CdPb3Te2SSe (Pmmm)

CdPb3Te2SSe was built from MgPb3S3Se (Pmmm; itself made from PbS by substitution) by replacing Mg by Cd, then replacing 66.7% of the S by Te in an ordered pattern.

Structure relaxed by r2SCAN in the program VASP. Relaxed separately: PBEsol (VASP) and the machine-learned potential SevenNet-0.

Computing times, on virtual CPUs of a shared Intel Xeon server
Method | k-points | One run
r2SCAN (VASP) | 6×4×3 | 3.8 min on 1 CPU
PBEsol (VASP) | 6×4×3 | 1.9 min on 1 CPU
HSE06 (VASP) | 4×3×2 | 2.3 min on 16 CPUs
SevenNet-0 | n/a | under 1 s on 1 CPU
One run is the wall time to compute the 8-atom cell from scratch, at fixed geometry with those k-points, plus any analysis of its bands, orbitals and charges, which differs between methods. Semilocal runs correct the energies, forces and stresses of HSE06 (VASP) for a coarse k-mesh, and a single run's time leaves them out.

A machine-learned potential finds that this structure, once disturbed, distorts and gains at least 28 meV per atom. The formation energy's elemental references include the S8 molecule.

Formation energy (eV/atom): r2SCAN gives −0.522, PBEsol gives −0.383, SevenNet-0 gives −0.449
Volume per atom (Å³): r2SCAN gives 30.04, PBEsol gives 28.90, SevenNet-0 gives 30.50
Bulk modulus (GPa): r2SCAN gives 49, PBEsol gives 52, SevenNet-0 gives 44
Shear modulus (GPa): r2SCAN gives 24, PBEsol gives 25, SevenNet-0 gives 20
Debye temperature from elasticity (K): r2SCAN gives 191, PBEsol gives 192, SevenNet-0 gives 175

It has no band gap in r2SCAN. GAM in the program VASP disagrees on the volume per atom, giving 33.13 Å³.

At 0 K, PBEsol finds it unstable, with imaginary vibration at the zone centre (down to 92i cm⁻¹).

data_CdPb3Te2SSe
_symmetry_space_group_name_H-M 'Pmmm'
_symmetry_Int_Tables_number 47
_cell_length_a 4.334
_cell_length_b 6.367
_cell_length_c 8.71
_cell_angle_alpha 90
_cell_angle_beta 90
_cell_angle_gamma 90
loop_
_atom_site_label
_atom_site_fract_x
_atom_site_fract_y
_atom_site_fract_z
Cd1 0.5 0.5 0.5
Te1 0 0.5 0.2704
S1 0.5 0 0.5
Se1 0.5 0 0
Pb1 0 0 0.2638
Pb2 0.5 0.5 0

Cd has 2 S at 3.18 and 4 Te at 2.95 Å.